Relaxed structures: As4S3Te3

In As4S3Te3, every As atom was replaced by Ga, In or Bi. Each began in the structure of As4S3Te3, and the atoms and the lattice relaxed within its symmetry.

In4S3Te3 (C2/m), unstable to distortion according to a learned potential, relaxed in r2SCAN+rVV10:
{"group": "C2/m", "cell": {"a": 19.985, "b": 3.965, "c": 7.063, "beta": 95.95}, "sites": [["In", "4i", 0.0877, 0, 0.6629], ["In", "4i", 0.1057, 0.5, 0.1515], ["S", "2d", 0, 0.5, 0.5], ["S", "4i", 0.1528, 0.5, 0.8358], ["Te", "2a", 0, 0, 0], ["Te", "4i", 0.1764, 0, 0.3699]]}

In4S3Te3 (C2/m), unstable to distortion according to a learned potential, relaxed in rVV10:
{"group": "C2/m", "cell": {"a": 19.713, "b": 4.05, "c": 7.237, "beta": 96.61}, "sites": [["In", "4i", 0.0903, 0, 0.6646], ["In", "4i", 0.1096, 0.5, 0.1507], ["S", "2d", 0, 0.5, 0.5], ["S", "4i", 0.1587, 0.5, 0.8396], ["Te", "2a", 0, 0, 0], ["Te", "4i", 0.1821, 0, 0.3738]]}

Ga4S3Te3 (C2/m), held on the lattice of As4S3Te3, relaxed in r2SCAN+rVV10:
{"group": "C2/m", "cell": {"a": 19.952, "b": 3.842, "c": 6.523, "beta": 94.38}, "sites": [["Ga", "4i", 0.0834, 0, 0.6567], ["Ga", "4i", 0.1026, 0.5, 0.1375], ["S", "2d", 0, 0.5, 0.5], ["S", "4i", 0.1451, 0.5, 0.8205], ["Te", "2a", 0, 0, 0], ["Te", "4i", 0.1667, 0, 0.3514]]}

Ga4S3Te3 (C2/m), held on the lattice of As4S3Te3, relaxed in rVV10:
{"group": "C2/m", "cell": {"a": 19.856, "b": 3.939, "c": 6.689, "beta": 94.49}, "sites": [["Ga", "4i", 0.0853, 0, 0.6524], ["Ga", "4i", 0.1082, 0.5, 0.1314], ["S", "2d", 0, 0.5, 0.5], ["S", "4i", 0.1503, 0.5, 0.8169], ["Te", "2a", 0, 0, 0], ["Te", "4i", 0.172, 0, 0.3499]]}
